Crystal record: Hf2Se4Br3Cl (P1)

This crystal was derived from ZrSe2Cl2 (P-1) by replacing Zr by Hf, then replacing 75% of the Cl by Br in an ordered pattern.

How was it computed?
We optimised the atoms and lattice with plane-wave r2SCAN+D3(BJ). For comparison we relaxed it with the hybrid HSE06+D3(BJ) and rVV10.

Computing times, on virtual CPUs of a shared Intel Xeon server
Method | k-points | One run
r2SCAN+D3(BJ) | 5×5×4 | 6 min on 1 CPU
rVV10 | 5×5×4 | 3.3 min on 1 CPU
RS-DDH | 3×3×3 | 2.3 min on 2 CPUs
HSE06+D3(BJ) | 3×3×2 | 3.6 min on 1 CPU
One run is the wall time to compute the 10-atom cell from scratch, at fixed geometry with those k-points, plus any analysis of its bands, orbitals and charges, which differs between methods. One run of RS-DDH leaves out the run for its permittivity. Semilocal runs correct the energies, forces and stresses of HSE06+D3(BJ) for a coarse k-mesh, and a single run's time leaves them out.

The formation energy's elemental references include the Br2 molecule. HSE06+D3(BJ): In tests on layered crystals, this functional made a layer's own lattice about 1% too small, and put the layers about 3% too close. The HSE06+D3(BJ) k-mesh is coarse, which can put its gap about 0.05 eV off.

Where are the atoms?
data_Hf2Se4Br3Cl
_symmetry_space_group_name_H-M 'P1'
_symmetry_Int_Tables_number 1
_cell_length_a 6.67
_cell_length_b 6.967
_cell_length_c 7.267
_cell_angle_alpha 68.65
_cell_angle_beta 69.29
_cell_angle_gamma 62.02
loop_
_atom_site_label
_atom_site_fract_x
_atom_site_fract_y
_atom_site_fract_z
Cl1 0.1541 0.9899 0.7832
Br1 0.8256 0.015 0.2403
Br2 0.4086 0.8602 0.2369
Br3 0.5929 0.1345 0.7574
Se1 0.082 0.584 0.6744
Se2 0.9274 0.415 0.3206
Se3 0.2637 0.4693 0.1143
Se4 0.7426 0.5325 0.8771
Hf1 0.1385 0.2174 0.9981
Hf2 0.8647 0.7822 0.9976

What is known of its stability?
At 0 K, r2SCAN+D3(BJ) finds no imaginary vibration at the zone centre.

What does the calculation predict?
Property | r2SCAN+D3(BJ) | HSE06+D3(BJ) | rVV10
Band gap (eV) | 1.74 | 2.25 | 1.34
Formation energy (eV/atom) | −1.393 | −1.370 | −1.237
Volume per atom (Å³) | 27.08 | 25.69 | 27.43
Bulk modulus (GPa) | n/a | n/a | 26
Harmonic-mean electron mass (m_e) | n/a | n/a | 1.206

In r2SCAN+D3(BJ) the gap is indirect; the valence edge is mainly Se p; the conduction edge is mainly Hf d and Se p.